Relaxed structures: C2H6Cd

Hydrostatic pressure was applied to C2H6Cd. The atoms and the lattice relaxed at each pressure.

C2H6Cd (P21/c), relaxed in rVV10 (our DFT code):
{"group": "P2_1/c", "cell": {"a": 7.119, "b": 7.634, "c": 7.679, "beta": 117.18}, "sites": [["C", "4e", 0.0523, 0.0807, 0.7917], ["C", "4e", 0.4804, 0.6835, 0.1593], ["Cd", "4e", 0.2656, 0.618, 0.4766], ["H", "4e", 0.071, 0.2008, 0.877], ["H", "4e", 0.0862, 0.1104, 0.6689], ["H", "4e", 0.1104, 0.5319, 0.7662], ["H", "4e", 0.3892, 0.5687, 0.1627], ["H", "4e", 0.4134, 0.1436, 0.4013], ["H", "4e", 0.4255, 0.2338, 0.1919]]}

C2H6Cd (P21/c), relaxed in LDA (VASP):
{"group": "P2_1/c", "cell": {"a": 6.721, "b": 7.256, "c": 7.526, "beta": 116.81}, "sites": [["C", "4e", 0.0519, 0.1027, 0.7969], ["C", "4e", 0.4693, 0.6831, 0.1645], ["Cd", "4e", 0.2629, 0.6059, 0.4817], ["H", "4e", 0.0615, 0.2279, 0.884], ["H", "4e", 0.1029, 0.1397, 0.681], ["H", "4e", 0.1215, 0.551, 0.7761], ["H", "4e", 0.3644, 0.5638, 0.1587], ["H", "4e", 0.4087, 0.1382, 0.3872], ["H", "4e", 0.44, 0.233, 0.1808]]}

C2H6Cd (P21/c), relaxed in optPBE-vdW (VASP):
{"group": "P2_1/c", "cell": {"a": 7.364, "b": 7.82, "c": 7.883, "beta": 118.01}, "sites": [["C", "4e", 0.0544, 0.0725, 0.7921], ["C", "4e", 0.4785, 0.6868, 0.1567], ["Cd", "4e", 0.2648, 0.6211, 0.4752], ["H", "4e", 0.0751, 0.1905, 0.875], ["H", "4e", 0.0842, 0.0999, 0.6704], ["H", "4e", 0.1041, 0.5256, 0.7634], ["H", "4e", 0.392, 0.574, 0.1616], ["H", "4e", 0.4198, 0.1482, 0.4031], ["H", "4e", 0.4277, 0.237, 0.1977]]}

C2H6Cd (P21/c), relaxed in r2SCAN+D4+SOC (our DFT code):
{"group": "P2_1/c", "cell": {"a": 7.052, "b": 7.495, "c": 7.821, "beta": 118.01}, "sites": [["C", "4e", 0.0536, 0.0961, 0.7992], ["C", "4e", 0.4624, 0.6876, 0.1656], ["Cd", "4e", 0.259, 0.6077, 0.483], ["H", "4e", 0.0672, 0.2177, 0.881], ["H", "4e", 0.0969, 0.1278, 0.6856], ["H", "4e", 0.1125, 0.5492, 0.7695], ["H", "4e", 0.3643, 0.5731, 0.1606], ["H", "4e", 0.423, 0.1442, 0.3828], ["H", "4e", 0.4489, 0.2358, 0.1858]]}

C2H6Cd (P21/c), relaxed in HSE06+D3(BJ) (our DFT code):
{"group": "P2_1/c", "cell": {"a": 7.199, "b": 7.54, "c": 7.861, "beta": 118.49}, "sites": [["C", "4e", 0.0569, 0.0901, 0.7982], ["C", "4e", 0.4624, 0.6867, 0.1641], ["Cd", "4e", 0.2572, 0.6128, 0.4817], ["H", "4e", 0.0723, 0.2107, 0.8806], ["H", "4e", 0.0995, 0.121, 0.6855], ["H", "4e", 0.107, 0.5447, 0.7711], ["H", "4e", 0.3699, 0.5709, 0.1611], ["H", "4e", 0.4262, 0.146, 0.3856], ["H", "4e", 0.4485, 0.2354, 0.1878]]}

C2H6Cd (P21/c), relaxed in rev-vdW-DF2 (CP2K):
{"group": "P2_1/c", "cell": {"a": 7.266, "b": 7.711, "c": 7.821, "beta": 117.78}, "sites": [["C", "4e", 0.054, 0.0792, 0.7936], ["C", "4e", 0.4781, 0.6863, 0.1578], ["Cd", "4e", 0.2653, 0.6173, 0.477], ["H", "4e", 0.0731, 0.1985, 0.8777], ["H", "4e", 0.0863, 0.1085, 0.6723], ["H", "4e", 0.1065, 0.5307, 0.764], ["H", "4e", 0.3883, 0.5728, 0.162], ["H", "4e", 0.4187, 0.1461, 0.4024], ["H", "4e", 0.4272, 0.2367, 0.1951]]}

C2H6Cd (P21/c), at 2 GPa, relaxed in r2SCAN+D3(BJ) (our DFT code):
{"group": "P2_1/c", "cell": {"a": 6.682, "b": 7.307, "c": 7.171, "beta": 115.65}, "sites": [["C", "4e", 0.0465, 0.0887, 0.7835], ["C", "4e", 0.4849, 0.6792, 0.1644], ["Cd", "4e", 0.2639, 0.6156, 0.4777], ["H", "4e", 0.0631, 0.2151, 0.8698], ["H", "4e", 0.0855, 0.1178, 0.6536], ["H", "4e", 0.1241, 0.5392, 0.7778], ["H", "4e", 0.3898, 0.559, 0.1679], ["H", "4e", 0.4038, 0.1382, 0.4025], ["H", "4e", 0.4161, 0.2282, 0.179]]}

C2H6Cd (P21/c), at 2 GPa, relaxed in optPBE-vdW (VASP):
{"group": "P2_1/c", "cell": {"a": 6.919, "b": 7.535, "c": 7.293, "beta": 116.01}, "sites": [["C", "4e", 0.047, 0.0788, 0.7812], ["C", "4e", 0.4932, 0.6823, 0.1583], ["Cd", "4e", 0.2675, 0.6198, 0.473], ["H", "4e", 0.0666, 0.201, 0.8697], ["H", "4e", 0.0795, 0.1077, 0.6497], ["H", "4e", 0.1179, 0.5282, 0.7739], ["H", "4e", 0.4037, 0.1434, 0.4137], ["H", "4e", 0.4041, 0.5646, 0.1672], ["H", "4e", 0.406, 0.2333, 0.1885]]}

C2H6Cd (P21/c), at 2 GPa, relaxed in r2SCAN+D4+SOC (our DFT code):
{"group": "P2_1/c", "cell": {"a": 6.703, "b": 7.32, "c": 7.206, "beta": 115.76}, "sites": [["C", "4e", 0.0466, 0.0888, 0.7843], ["C", "4e", 0.4839, 0.6801, 0.1639], ["Cd", "4e", 0.264, 0.6149, 0.4776], ["H", "4e", 0.0629, 0.2149, 0.8703], ["H", "4e", 0.0853, 0.1183, 0.6551], ["H", "4e", 0.1235, 0.5391, 0.7769], ["H", "4e", 0.3887, 0.5604, 0.1671], ["H", "4e", 0.4048, 0.1389, 0.4021], ["H", "4e", 0.4176, 0.229, 0.1801]]}

C2H6Cd (P21/c), at 2 GPa, relaxed in HSE06+D3(BJ) (our DFT code):
{"group": "P2_1/c", "cell": {"a": 6.755, "b": 7.312, "c": 7.195, "beta": 116.09}, "sites": [["C", "4e", 0.0483, 0.0854, 0.783], ["C", "4e", 0.4852, 0.6789, 0.1639], ["Cd", "4e", 0.2622, 0.6191, 0.4766], ["H", "4e", 0.0664, 0.2112, 0.8703], ["H", "4e", 0.0872, 0.1145, 0.6541], ["H", "4e", 0.1212, 0.5366, 0.7793], ["H", "4e", 0.3937, 0.5576, 0.1683], ["H", "4e", 0.4046, 0.1396, 0.4028], ["H", "4e", 0.4164, 0.2291, 0.1799]]}

C2H6Cd (P21/c), at 4 GPa, relaxed in r2SCAN+D3(BJ) (our DFT code):
{"group": "P2_1/c", "cell": {"a": 6.48, "b": 7.212, "c": 6.886, "beta": 114.47}, "sites": [["C", "4e", 0.0434, 0.0877, 0.7763], ["C", "4e", 0.4943, 0.6767, 0.1643], ["Cd", "4e", 0.2649, 0.6177, 0.4762], ["H", "4e", 0.0607, 0.2163, 0.8647], ["H", "4e", 0.0836, 0.1158, 0.6403], ["H", "4e", 0.1305, 0.5375, 0.7836], ["H", "4e", 0.396, 0.137, 0.4124], ["H", "4e", 0.4002, 0.5538, 0.1716], ["H", "4e", 0.4008, 0.2257, 0.176]]}

C2H6Cd (P21/c), at 4 GPa, relaxed in rVV10 (our DFT code):
{"group": "P2_1/c", "cell": {"a": 6.598, "b": 7.349, "c": 6.876, "beta": 114.51}, "sites": [["C", "4e", 0.0429, 0.0805, 0.7734], ["C", "4e", 0.4943, 0.1783, 0.3409], ["Cd", "4e", 0.2695, 0.6215, 0.4713], ["H", "4e", 0.0623, 0.2052, 0.8668], ["H", "4e", 0.0783, 0.1106, 0.6344], ["H", "4e", 0.1273, 0.5278, 0.782], ["H", "4e", 0.3868, 0.2299, 0.1826], ["H", "4e", 0.3914, 0.1401, 0.4244], ["H", "4e", 0.4165, 0.5565, 0.1725]]}

C2H6Cd (P21/c), at 4 GPa, relaxed in optPBE-vdW (VASP):
{"group": "P2_1/c", "cell": {"a": 6.679, "b": 7.392, "c": 7.009, "beta": 114.97}, "sites": [["C", "4e", 0.0443, 0.0817, 0.7757], ["C", "4e", 0.5, 0.1789, 0.3401], ["Cd", "4e", 0.2685, 0.6199, 0.4731], ["H", "4e", 0.0632, 0.2062, 0.8668], ["H", "4e", 0.0801, 0.1109, 0.6398], ["H", "4e", 0.1247, 0.5298, 0.7805], ["H", "4e", 0.3954, 0.1406, 0.4185], ["H", "4e", 0.3955, 0.2295, 0.1829], ["H", "4e", 0.4092, 0.5583, 0.1698]]}

C2H6Cd (P21/c), at 4 GPa, relaxed in r2SCAN+D4+SOC (our DFT code):
{"group": "P2_1/c", "cell": {"a": 6.501, "b": 7.221, "c": 6.919, "beta": 114.62}, "sites": [["C", "4e", 0.0435, 0.088, 0.7772], ["C", "4e", 0.4933, 0.6775, 0.1639], ["Cd", "4e", 0.265, 0.6169, 0.4762], ["H", "4e", 0.0605, 0.2164, 0.8652], ["H", "4e", 0.0831, 0.1161, 0.6416], ["H", "4e", 0.13, 0.5376, 0.7825], ["H", "4e", 0.3971, 0.1373, 0.4118], ["H", "4e", 0.3988, 0.555, 0.171], ["H", "4e", 0.4023, 0.2264, 0.1768]]}

C2H6Cd (P21/c), at 4 GPa, relaxed in HSE06+D3(BJ) (our DFT code):
{"group": "P2_1/c", "cell": {"a": 6.525, "b": 7.202, "c": 6.882, "beta": 114.8}, "sites": [["C", "4e", 0.0457, 0.0843, 0.7762], ["C", "4e", 0.4952, 0.6753, 0.1651], ["Cd", "4e", 0.2637, 0.622, 0.4755], ["H", "4e", 0.064, 0.2122, 0.8664], ["H", "4e", 0.0867, 0.1131, 0.6412], ["H", "4e", 0.1275, 0.5343, 0.7854], ["H", "4e", 0.3944, 0.1376, 0.4105], ["H", "4e", 0.4018, 0.2255, 0.1747], ["H", "4e", 0.4042, 0.5507, 0.1723]]}

C2H6Cd (P21/c), at 6 GPa, relaxed in r2SCAN+D3(BJ) (our DFT code):
{"group": "P2_1/c", "cell": {"a": 6.339, "b": 7.139, "c": 6.701, "beta": 113.66}, "sites": [["C", "4e", 0.0424, 0.0874, 0.772], ["C", "4e", 0.4998, 0.6743, 0.165], ["Cd", "4e", 0.2653, 0.6193, 0.4764], ["H", "4e", 0.0595, 0.2175, 0.8617], ["H", "4e", 0.0851, 0.1148, 0.6327], ["H", "4e", 0.1342, 0.5368, 0.7883], ["H", "4e", 0.3904, 0.1362, 0.4174], ["H", "4e", 0.3923, 0.223, 0.1728], ["H", "4e", 0.4065, 0.549, 0.174]]}

C2H6Cd (P21/c), at 6 GPa, relaxed in rVV10 (our DFT code):
{"group": "P2_1/c", "cell": {"a": 6.451, "b": 7.265, "c": 6.703, "beta": 113.73}, "sites": [["C", "4e", 0.042, 0.0815, 0.77], ["C", "4e", 0.4901, 0.1759, 0.34], ["Cd", "4e", 0.2694, 0.6227, 0.4715], ["H", "4e", 0.0614, 0.2077, 0.8651], ["H", "4e", 0.0802, 0.1113, 0.6281], ["H", "4e", 0.1311, 0.5286, 0.7862], ["H", "4e", 0.3801, 0.2275, 0.1795], ["H", "4e", 0.3864, 0.1388, 0.4282], ["H", "4e", 0.4207, 0.552, 0.1746]]}

C2H6Cd (P21/c), at 6 GPa, relaxed in LDA (VASP):
{"group": "P2_1/c", "cell": {"a": 6.215, "b": 7.056, "c": 6.549, "beta": 113.27}, "sites": [["C", "4e", 0.0386, 0.0868, 0.7693], ["C", "4e", 0.4924, 0.1757, 0.3387], ["Cd", "4e", 0.2683, 0.619, 0.4723], ["H", "4e", 0.0614, 0.2203, 0.8628], ["H", "4e", 0.0761, 0.1131, 0.6206], ["H", "4e", 0.1424, 0.5337, 0.7847], ["H", "4e", 0.3755, 0.2271, 0.1742], ["H", "4e", 0.3865, 0.1343, 0.4316], ["H", "4e", 0.4125, 0.5484, 0.1769]]}

C2H6Cd (P21/c), at 6 GPa, relaxed in optPBE-vdW (VASP):
{"group": "P2_1/c", "cell": {"a": 6.509, "b": 7.293, "c": 6.81, "beta": 114.09}, "sites": [["C", "4e", 0.043, 0.0833, 0.7717], ["C", "4e", 0.4951, 0.1763, 0.3391], ["Cd", "4e", 0.2686, 0.6207, 0.473], ["H", "4e", 0.0616, 0.2095, 0.8646], ["H", "4e", 0.0817, 0.1122, 0.6326], ["H", "4e", 0.1293, 0.531, 0.7853], ["H", "4e", 0.3878, 0.2269, 0.1793], ["H", "4e", 0.3896, 0.1389, 0.4228], ["H", "4e", 0.4136, 0.5535, 0.172]]}

C2H6Cd (P21/c), at 6 GPa, relaxed in r2SCAN+D4+SOC (our DFT code):
{"group": "P2_1/c", "cell": {"a": 6.355, "b": 7.148, "c": 6.726, "beta": 113.8}, "sites": [["C", "4e", 0.0422, 0.0877, 0.7726], ["C", "4e", 0.4989, 0.675, 0.1647], ["Cd", "4e", 0.2653, 0.6185, 0.4764], ["H", "4e", 0.0594, 0.2178, 0.862], ["H", "4e", 0.0843, 0.1151, 0.6337], ["H", "4e", 0.1341, 0.5371, 0.7876], ["H", "4e", 0.3916, 0.1363, 0.4171], ["H", "4e", 0.3933, 0.2237, 0.1734], ["H", "4e", 0.405, 0.5503, 0.1736]]}

C2H6Cd (P21/c), at 6 GPa, relaxed in HSE06+D3(BJ) (our DFT code):
{"group": "P2_1/c", "cell": {"a": 6.366, "b": 7.118, "c": 6.684, "beta": 113.86}, "sites": [["C", "4e", 0.0445, 0.0847, 0.7721], ["C", "4e", 0.4992, 0.1727, 0.3339], ["Cd", "4e", 0.2641, 0.6234, 0.4757], ["H", "4e", 0.0626, 0.2143, 0.8637], ["H", "4e", 0.088, 0.1129, 0.6334], ["H", "4e", 0.1316, 0.5341, 0.7897], ["H", "4e", 0.3885, 0.1363, 0.4155], ["H", "4e", 0.3931, 0.2228, 0.1712], ["H", "4e", 0.41, 0.5457, 0.175]]}

C2H6Cd (P21/c), at 6 GPa, relaxed in rev-vdW-DF2 (CP2K):
{"group": "P2_1/c", "cell": {"a": 6.42, "b": 7.276, "c": 6.736, "beta": 113.94}, "sites": [["C", "4e", 0.0399, 0.0848, 0.7693], ["C", "4e", 0.491, 0.1781, 0.3424], ["Cd", "4e", 0.2712, 0.6171, 0.4722], ["H", "4e", 0.06, 0.2125, 0.8621], ["H", "4e", 0.076, 0.1125, 0.626], ["H", "4e", 0.1344, 0.5316, 0.7847], ["H", "4e", 0.3779, 0.2274, 0.1814], ["H", "4e", 0.3886, 0.1385, 0.4315], ["H", "4e", 0.4145, 0.556, 0.1702]]}
